Computed properties of InCoAlF6 (P312)

InCoAlF6 was built from InNiAlF6 (P312) by replacing Ni by Co.

Structure relaxed by r2SCAN in the program VASP. Relaxed separately: PBEsol (VASP), the machine-learned potential MACE-MPA-0 and vdW-DF2 (VASP).

Computing times, on virtual CPUs of a shared Intel Xeon server
Method | k-points | One run
r2SCAN (VASP) | 7×7×5 | not given
PBEsol (VASP) | 7×7×5 | not given
vdW-DF2 (VASP) | 7×7×5 | not given
rSCAN (VASP) | 7×7×5 | not given
r2SCAN0 (VASP) | 4×4×3 | not given
MACE-MPA-0 | n/a | under 1 s on 1 CPU
PBEsol+DMFT (w2dynamics) | 10×10×6 | 9.4 min on 8 CPUs
One run is the wall time to compute the 9-atom cell from scratch, at fixed geometry with those k-points, plus any analysis of its bands, orbitals and charges, which differs between methods. DMFT's k-points and times are for primitive cells, which can have fewer atoms, and one run covers its bands and all the iterations of its loop.

vdW-DF2 is the second nonlocal van der Waals functional, made for molecules. The spins were started parallel, and another order may lie lower.

data_InCoAlF6
_symmetry_space_group_name_H-M 'P312'
_symmetry_Int_Tables_number 149
_cell_length_a 5.17
_cell_length_b 5.17
_cell_length_c 5.934
_cell_angle_alpha 90
_cell_angle_beta 90
_cell_angle_gamma 120
loop_
_atom_site_label
_atom_site_fract_x
_atom_site_fract_y
_atom_site_fract_z
F1 0.3649 0.3071 0.1735
Al1 0.6667 0.3333 0
Co1 0 0 0
In1 0.3333 0.6667 0.5

Al has 6 F at 1.82 Å; In has 6 F at 2.75 Å; Co has 6 F at 2.04 Å.

At 0 K, MACE-MPA-0 finds no imaginary vibration in a supercell of 72 atoms.

Formation energy (eV/atom): r2SCAN gives −2.805, PBEsol gives −2.465, vdW-DF2 gives −2.846
Spin moment per atom (μB): r2SCAN gives 0.33, PBEsol gives 0.33, vdW-DF2 gives 0.33
Volume per atom (Å³): r2SCAN gives 15.26, PBEsol gives 15.12, MACE-MPA-0 gives 16.28, vdW-DF2 gives 16.32
Bulk modulus (GPa): MACE-MPA-0 gives 38

It has no band gap in r2SCAN. r2SCAN in the program GPAW has no result, as its relaxation didn't settle in 14 steps. The hybrid HSE06 in the program VASP has no result, as it failed a test of convergence. Dynamical mean-field theory (PBEsol+DMFT in w2dynamics; U = 8.1 eV and J = 0.88 eV on Co d; a static U of 12 eV on F p) describes the paramagnet at 600 K. Such results depend on U and J, and a gap is typically 0.6 eV off. The paramagnet is an insulator, whose states are 6% Co d just below the gap and 78% just above. It has a gap of about 4.5 eV and unscreened d moments of up to 2.9 μB.